Tetragonal BeMgGe2As4 from first principles

BeMgGe2As4 was modelled from BeZnGe2As4 (I-42m) by replacing Zn by Mg.

The geometry is from r2SCAN (500 eV cutoff) under symmetry constraints. Values from the hybrid HSE06, PBEsol and the machine-learned potential PET-OMat-S follow a separate relaxation.

Computing times, on virtual CPUs of a shared AMD EPYC server
Method | k-points | One run
r2SCAN | 9×9×9 | 2.9 min on 1 CPU
PBEsol | 9×9×9 | 1.9 min on 1 CPU
r2SCAN+SOC | 9×9×9 | 3.4 min on 2 CPUs
HSE06 | 9×9×9 | 62 s on 16 CPUs
PET-OMat-S | n/a | under 1 s on 1 CPU
One run is the wall time to compute the 8-atom cell from scratch, at fixed geometry with those k-points, plus any analysis of its bands, orbitals and charges, which differs between methods.

The crystal is tetragonal (I-42m). Its primitive cell in POSCAR format:
BeMgGe2As4
1.0
-2.8134 2.8134 5.5756
2.8134 -2.8134 5.5756
2.8134 2.8134 -5.5756
Be Mg Ge As
1 1 2 4
Direct
0 0 0
0.5 0.5 0
0.25 0.75 0.5
0.75 0.25 0.5
0.8914 0.348 0
0.652 0.652 0.5434
0.348 0.8914 0
0.1086 0.1086 0.4566

Mg has 4 As at 2.54 Å; Be has 4 As at 2.25 Å; Ge has 4 As at 2.47 Å.

Property | Method and value
Band gap (eV) | r2SCAN gives 0.08, HSE06 gives 0.43, PBEsol gives 0.00
Formation energy (eV/atom) | r2SCAN gives −0.256, HSE06 gives −0.253, PBEsol gives −0.148, PET-OMat-S gives −0.179
Volume per atom (Å³) | r2SCAN gives 22.07, HSE06 gives 22.04, PBEsol gives 21.92, PET-OMat-S gives 22.84
Bulk modulus (GPa) | PET-OMat-S gives 58
Harmonic-mean electron mass (m_e) | HSE06 gives 0.134
Harmonic-mean hole mass (m_e) | HSE06 gives 0.16
Highest TO phonon at Γ (cm⁻¹) | r2SCAN gives 506, PBEsol gives 517, PET-OMat-S gives 504

At 0 K, r2SCAN finds no imaginary vibration at the zone centre.